Relaxed structures: Cs3MoO3F3

In Cs3MoO3F3, one Mo atom in 4 was replaced by Nb, Ta or W. All runs used one cell of 40 atoms, in which the atoms and the lattice relaxed.

Cs3MoO3F3 (R3), relaxed in HISS:
{"group": "R3", "cell": {"a": 6.738, "c": 16.467}, "sites": [["Cs", "3a", 0, 0, 0.0016], ["Cs", "3a", 0, 0, 0.2445], ["Cs", "3a", 0, 0, 0.5037], ["F", "9b", 0.1536, 0.7369, 0.3324], ["Mo", "3a", 0, 0, 0.7546], ["O", "9b", 0.0722, 0.485, 0.4668]]}

Nb substituting for Mo in Cs3MoO3F3 (R3), 1 in 4, spin-polarized, relaxed in HSE06:
{"group": "R3", "cell": {"a": 13.615, "c": 16.551}, "sites": [["Cs", "3a", 0, 0, 0.2438], ["Cs", "3a", 0, 0, 0.5001], ["Cs", "3a", 0, 0, 0.9917], ["Cs", "9b", 0.0094, 0.5087, 0.0013], ["Cs", "9b", 0.1657, 0.3338, 0.5789], ["Cs", "9b", 0.1674, 0.8241, 0.8374], ["F", "9b", 0.0194, 0.123, 0.6615], ["F", "9b", 0.0357, 0.7426, 0.0066], ["F", "9b", 0.048, 0.2497, 0.9934], ["F", "9b", 0.2048, 0.0863, 0.3344], ["Mo", "9b", 0.0015, 0.4976, 0.7553], ["Nb", "3a", 0, 0, 0.7473], ["O", "9b", 0.0715, 0.3754, 0.1275], ["O", "9b", 0.0869, 0.8873, 0.1342], ["O", "9b", 0.128, 0.7114, 0.1412], ["O", "9b", 0.1284, 0.1028, 0.8034]]}

Nb substituting for Mo in Cs3MoO3F3 (R3), 1 in 4, spin-polarized, relaxed in PBEsol:
{"group": "R3", "cell": {"a": 13.43, "c": 16.276}, "sites": [["Cs", "3a", 0, 0, 0.2451], ["Cs", "3a", 0, 0, 0.5], ["Cs", "3a", 0, 0, 0.9925], ["Cs", "9b", 0.0095, 0.5091, 0.0014], ["Cs", "9b", 0.1664, 0.334, 0.5784], ["Cs", "9b", 0.1676, 0.823, 0.8368], ["F", "9b", 0.017, 0.1232, 0.66], ["F", "9b", 0.0356, 0.7414, 0.0058], ["F", "9b", 0.0465, 0.2472, 0.992], ["F", "9b", 0.2045, 0.0834, 0.3338], ["Mo", "9b", 0.0022, 0.4969, 0.7556], ["Nb", "3a", 0, 0, 0.7474], ["O", "9b", 0.0664, 0.3739, 0.1286], ["O", "9b", 0.0845, 0.8887, 0.1353], ["O", "9b", 0.1292, 0.7103, 0.1432], ["O", "9b", 0.1309, 0.1074, 0.8034]]}

Nb substituting for Mo in Cs3MoO3F3 (R3), 1 in 4, spin-polarized, relaxed in r2SCAN:
{"group": "R3", "cell": {"a": 13.531, "c": 16.407}, "sites": [["Cs", "3a", 0, 0, 0.2455], ["Cs", "3a", 0, 0, 0.4978], ["Cs", "3a", 0, 0, 0.9912], ["Cs", "9b", 0.011, 0.5107, 0], ["Cs", "9b", 0.1657, 0.334, 0.5789], ["Cs", "9b", 0.1679, 0.8221, 0.8355], ["F", "9b", 0.0167, 0.1223, 0.6596], ["F", "9b", 0.0336, 0.7442, 0.008], ["F", "9b", 0.0484, 0.2523, 0.9918], ["F", "9b", 0.2037, 0.09, 0.3357], ["Mo", "9b", 0.0025, 0.4973, 0.7563], ["Nb", "3a", 0, 0, 0.7465], ["O", "9b", 0.0705, 0.3778, 0.1278], ["O", "9b", 0.0896, 0.8943, 0.1348], ["O", "9b", 0.1249, 0.7117, 0.1448], ["O", "9b", 0.1301, 0.1058, 0.8025]]}

Nb substituting for Mo in Cs3MoO3F3 (R3), 1 in 4, spin-polarized, relaxed in HISS:
{"group": "R3", "cell": {"a": 13.528, "c": 16.441}, "sites": [["Cs", "3a", 0, 0, 0.2427], ["Cs", "3a", 0, 0, 0.4999], ["Cs", "3a", 0, 0, 0.9907], ["Cs", "9b", 0.0105, 0.5092, 0.0013], ["Cs", "9b", 0.1661, 0.3337, 0.578], ["Cs", "9b", 0.1682, 0.8242, 0.8372], ["F", "9b", 0.0181, 0.1226, 0.6616], ["F", "9b", 0.0363, 0.7428, 0.0066], ["F", "9b", 0.0478, 0.2498, 0.9936], ["F", "9b", 0.2048, 0.0858, 0.3344], ["Mo", "9b", 0.0013, 0.4973, 0.7556], ["Nb", "3a", 0, 0, 0.7475], ["O", "9b", 0.0713, 0.3755, 0.1276], ["O", "9b", 0.087, 0.887, 0.1345], ["O", "9b", 0.1278, 0.1037, 0.8042], ["O", "9b", 0.1287, 0.7113, 0.1412]]}

Ta substituting for Mo in Cs3MoO3F3 (R3), 1 in 4, spin-polarized, relaxed in HSE06:
{"group": "R3", "cell": {"a": 13.624, "c": 16.541}, "sites": [["Cs", "3a", 0, 0, 0.2419], ["Cs", "3a", 0, 0, 0.4978], ["Cs", "3a", 0, 0, 0.9904], ["Cs", "9b", 0.0094, 0.5075, 0.0016], ["Cs", "9b", 0.1667, 0.3341, 0.5791], ["Cs", "9b", 0.1678, 0.826, 0.8382], ["F", "9b", 0.0205, 0.1224, 0.6622], ["F", "9b", 0.0369, 0.6274, 0.6704], ["F", "9b", 0.0466, 0.2501, 0.995], ["F", "9b", 0.2035, 0.0821, 0.3346], ["Mo", "9b", 0.0003, 0.4978, 0.7553], ["O", "9b", 0.0732, 0.3753, 0.1299], ["O", "9b", 0.084, 0.8827, 0.1338], ["O", "9b", 0.1279, 0.7087, 0.1392], ["O", "9b", 0.1293, 0.1026, 0.8043], ["Ta", "3a", 0, 0, 0.7474]]}

Ta substituting for Mo in Cs3MoO3F3 (R3), 1 in 4, spin-polarized, relaxed in PBEsol:
{"group": "R3", "cell": {"a": 13.436, "c": 16.268}, "sites": [["Cs", "3a", 0, 0, 0.2436], ["Cs", "3a", 0, 0, 0.4981], ["Cs", "3a", 0, 0, 0.991], ["Cs", "9b", 0.0101, 0.509, 0.0017], ["Cs", "9b", 0.1671, 0.3343, 0.5786], ["Cs", "9b", 0.1678, 0.8239, 0.8372], ["F", "9b", 0.017, 0.1222, 0.6605], ["F", "9b", 0.0374, 0.6292, 0.6711], ["F", "9b", 0.046, 0.248, 0.9928], ["F", "9b", 0.2033, 0.0814, 0.334], ["Mo", "9b", 0.0013, 0.4968, 0.7555], ["O", "9b", 0.0675, 0.3744, 0.1297], ["O", "9b", 0.0835, 0.8867, 0.1351], ["O", "9b", 0.1291, 0.7088, 0.1423], ["O", "9b", 0.131, 0.1075, 0.8043], ["Ta", "3a", 0, 0, 0.7473]]}

Ta substituting for Mo in Cs3MoO3F3 (R3), 1 in 4, spin-polarized, relaxed in r2SCAN:
{"group": "R3", "cell": {"a": 13.539, "c": 16.387}, "sites": [["Cs", "3a", 0, 0, 0.2441], ["Cs", "3a", 0, 0, 0.4959], ["Cs", "3a", 0, 0, 0.9903], ["Cs", "9b", 0.0107, 0.5094, 0.0002], ["Cs", "9b", 0.1668, 0.3345, 0.5791], ["Cs", "9b", 0.1677, 0.8233, 0.8361], ["F", "9b", 0.018, 0.1217, 0.6601], ["F", "9b", 0.0366, 0.744, 0.0057], ["F", "9b", 0.0472, 0.2524, 0.993], ["F", "9b", 0.2025, 0.0859, 0.3359], ["Mo", "9b", 0.0016, 0.4973, 0.7562], ["O", "9b", 0.0713, 0.3772, 0.1298], ["O", "9b", 0.087, 0.8905, 0.1344], ["O", "9b", 0.1251, 0.7097, 0.1434], ["O", "9b", 0.1305, 0.1052, 0.803], ["Ta", "3a", 0, 0, 0.7463]]}

Ta substituting for Mo in Cs3MoO3F3 (R3), 1 in 4, spin-polarized, relaxed in HISS:
{"group": "R3", "cell": {"a": 13.533, "c": 16.45}, "sites": [["Cs", "3a", 0, 0, 0.2412], ["Cs", "3a", 0, 0, 0.4975], ["Cs", "3a", 0, 0, 0.9897], ["Cs", "9b", 0.0105, 0.5085, 0.0019], ["Cs", "9b", 0.1666, 0.3342, 0.5782], ["Cs", "9b", 0.1681, 0.8249, 0.8378], ["F", "9b", 0.0192, 0.122, 0.662], ["F", "9b", 0.0378, 0.6283, 0.6716], ["F", "9b", 0.0474, 0.251, 0.9943], ["F", "9b", 0.2033, 0.0837, 0.335], ["Mo", "9b", 0.0005, 0.4975, 0.7556], ["O", "9b", 0.0726, 0.3755, 0.1291], ["O", "9b", 0.0854, 0.8847, 0.1338], ["O", "9b", 0.1279, 0.7098, 0.1404], ["O", "9b", 0.1289, 0.1037, 0.8046], ["Ta", "3a", 0, 0, 0.7472]]}

W substituting for Mo in Cs3MoO3F3 (R3), 1 in 4, relaxed in HSE06:
{"group": "R3", "cell": {"a": 13.561, "c": 16.588}, "sites": [["Cs", "3a", 0, 0, 0.2435], ["Cs", "3a", 0, 0, 0.5001], ["Cs", "3a", 0, 0, 0.9995], ["Cs", "9b", 0.0007, 0.5005, 0.5044], ["Cs", "9b", 0.0015, 0.5008, 0.002], ["Cs", "9b", 0.1671, 0.8328, 0.5785], ["F", "9b", 0.0347, 0.6249, 0.6657], ["F", "9b", 0.0349, 0.1236, 0.6653], ["F", "9b", 0.0422, 0.2451, 0.999], ["F", "9b", 0.2036, 0.4602, 0.9998], ["Mo", "9b", 0.1666, 0.8329, 0.0879], ["O", "9b", 0.0761, 0.8733, 0.1331], ["O", "9b", 0.0768, 0.374, 0.1337], ["O", "9b", 0.1261, 0.7022, 0.1338], ["O", "9b", 0.1318, 0.0912, 0.8006], ["W", "3a", 0, 0, 0.7532]]}

W substituting for Mo in Cs3MoO3F3 (R3), 1 in 4, relaxed in PBEsol:
{"group": "R3", "cell": {"a": 13.385, "c": 16.322}, "sites": [["Cs", "3a", 0, 0, 0.2438], ["Cs", "3a", 0, 0, 0.4999], ["Cs", "3a", 0, 0, 0], ["Cs", "9b", 0.0002, 0.5002, 0.5038], ["Cs", "9b", 0.0015, 0.5009, 0.0024], ["Cs", "9b", 0.167, 0.8328, 0.5785], ["F", "9b", 0.0328, 0.1243, 0.6639], ["F", "9b", 0.0334, 0.6255, 0.6647], ["F", "9b", 0.0415, 0.2429, 0.998], ["F", "9b", 0.2021, 0.4606, 0.9987], ["Mo", "9b", 0.1666, 0.833, 0.088], ["O", "9b", 0.073, 0.8732, 0.1343], ["O", "9b", 0.0735, 0.3737, 0.1348], ["O", "9b", 0.1264, 0.6994, 0.135], ["O", "9b", 0.1342, 0.0946, 0.8015], ["W", "3a", 0, 0, 0.7531]]}

W substituting for Mo in Cs3MoO3F3 (R3), 1 in 4, relaxed in r2SCAN:
{"group": "R3", "cell": {"a": 13.492, "c": 16.418}, "sites": [["Cs", "3a", 0, 0, 0.244], ["Cs", "3a", 0, 0, 0.4982], ["Cs", "3a", 0, 0, 0.9977], ["Cs", "9b", 0.0003, 0.5004, 0.5023], ["Cs", "9b", 0.0015, 0.5007, 0.0002], ["Cs", "9b", 0.1671, 0.8328, 0.5789], ["F", "9b", 0.0361, 0.1243, 0.6647], ["F", "9b", 0.0363, 0.6255, 0.6655], ["F", "9b", 0.0417, 0.2465, 0.9986], ["F", "9b", 0.2056, 0.078, 0.3332], ["Mo", "9b", 0.1665, 0.8329, 0.0886], ["O", "9b", 0.0764, 0.8763, 0.1342], ["O", "9b", 0.077, 0.3764, 0.1351], ["O", "9b", 0.1232, 0.7001, 0.1354], ["O", "9b", 0.1335, 0.0909, 0.8014], ["W", "3a", 0, 0, 0.7534]]}

W substituting for Mo in Cs3MoO3F3 (R3), 1 in 4, relaxed in HISS:
{"group": "R3", "cell": {"a": 13.475, "c": 16.49}, "sites": [["Cs", "3a", 0, 0, 0.2428], ["Cs", "3a", 0, 0, 0.4999], ["Cs", "3a", 0, 0, 0.9998], ["Cs", "9b", 0.0005, 0.5005, 0.5042], ["Cs", "9b", 0.0016, 0.5009, 0.0025], ["Cs", "9b", 0.1671, 0.8328, 0.5777], ["F", "9b", 0.0343, 0.1234, 0.6653], ["F", "9b", 0.0345, 0.6247, 0.6659], ["F", "9b", 0.0424, 0.245, 0.9991], ["F", "9b", 0.2035, 0.46, 0], ["Mo", "9b", 0.1666, 0.8329, 0.0882], ["O", "9b", 0.0758, 0.873, 0.1332], ["O", "9b", 0.0764, 0.3736, 0.1337], ["O", "9b", 0.1265, 0.7023, 0.1339], ["O", "9b", 0.1318, 0.0918, 0.8005], ["W", "3a", 0, 0, 0.7532]]}
